Relaxed structures: Bi2Te2S

The amount of Si in Bi2Te2S was varied, by putting it in place of one S atom in cells of 35 and 20 atoms. In each cell the atoms and the lattice relaxed.

Si substituting for S in Bi2Te2S (R-3m), 14.3% Si, relaxed in r2SCAN+D3(BJ) (our DFT code):
{"group": "R-3", "cell": {"a": 11.241, "c": 30.256}, "sites": [["Bi", "6c", 0, 0, 0.3916], ["Bi", "18f", 0.0472, 0.2323, 0.0566], ["Bi", "18f", 0.0483, 0.2384, 0.2763], ["S", "18f", 0.0477, 0.2388, 0.6667], ["Si", "3a", 0, 0, 0], ["Te", "6c", 0, 0, 0.2177], ["Te", "18f", 0.0486, 0.2389, 0.884], ["Te", "18f", 0.0514, 0.2383, 0.4498]]}

Si substituting for S in Bi2Te2S (R-3m), 14.3% Si, relaxed in rVV10 (our DFT code):
{"group": "R-3", "cell": {"a": 11.475, "c": 29.988}, "sites": [["Bi", "6c", 0, 0, 0.3926], ["Bi", "18f", 0.0475, 0.814, 0.0578], ["Bi", "18f", 0.0483, 0.8097, 0.2748], ["S", "18f", 0.0473, 0.8097, 0.6666], ["Si", "3a", 0, 0, 0], ["Te", "6c", 0, 0, 0.2148], ["Te", "18f", 0.0483, 0.8097, 0.8811], ["Te", "18f", 0.0509, 0.8129, 0.453]]}

Si substituting for S in Bi2Te2S (R-3m), 14.3% Si, relaxed in LDA (CP2K):
{"group": "R-3", "cell": {"a": 11.172, "c": 29.031}, "sites": [["Bi", "6c", 0, 0, 0.3927], ["Bi", "18f", 0.0474, 0.2334, 0.0575], ["Bi", "18f", 0.0484, 0.2388, 0.2749], ["S", "18f", 0.0478, 0.2378, 0.6666], ["Si", "3a", 0, 0, 0], ["Te", "6c", 0, 0, 0.2139], ["Te", "18f", 0.0482, 0.2383, 0.8803], ["Te", "18f", 0.0505, 0.2381, 0.4541]]}

Si substituting for S in Bi2Te2S (R-3m), 25% Si, relaxed in r2SCAN+D3(BJ) (our DFT code):
{"group": "R-3m", "cell": {"a": 8.488, "c": 29.782}, "sites": [["Bi", "6c", 0, 0, 0.3919], ["Bi", "18h", 0.006, 0.503, 0.6096], ["S", "9e", 0, 0.5, 0], ["Si", "3a", 0, 0, 0], ["Te", "6c", 0, 0, 0.2146], ["Te", "18h", 0.0008, 0.5004, 0.7847]]}

Si substituting for S in Bi2Te2S (R-3m), 25% Si, relaxed in rVV10 (our DFT code):
{"group": "R-3m", "cell": {"a": 8.676, "c": 29.656}, "sites": [["Bi", "6c", 0, 0, 0.3932], ["Bi", "18h", 0.0049, 0.5025, 0.6086], ["S", "9e", 0, 0.5, 0], ["Si", "3a", 0, 0, 0], ["Te", "6c", 0, 0, 0.2121], ["Te", "18h", 0.0006, 0.5003, 0.7872]]}

Si substituting for S in Bi2Te2S (R-3m), 25% Si, relaxed in LDA (CP2K):
{"group": "R-3m", "cell": {"a": 8.442, "c": 28.708}, "sites": [["Bi", "6c", 0, 0, 0.3931], ["Bi", "18h", 0.0053, 0.5026, 0.6088], ["S", "9e", 0, 0.5, 0], ["Si", "3a", 0, 0, 0], ["Te", "6c", 0, 0, 0.2113], ["Te", "18h", 0.001, 0.5005, 0.7881]]}
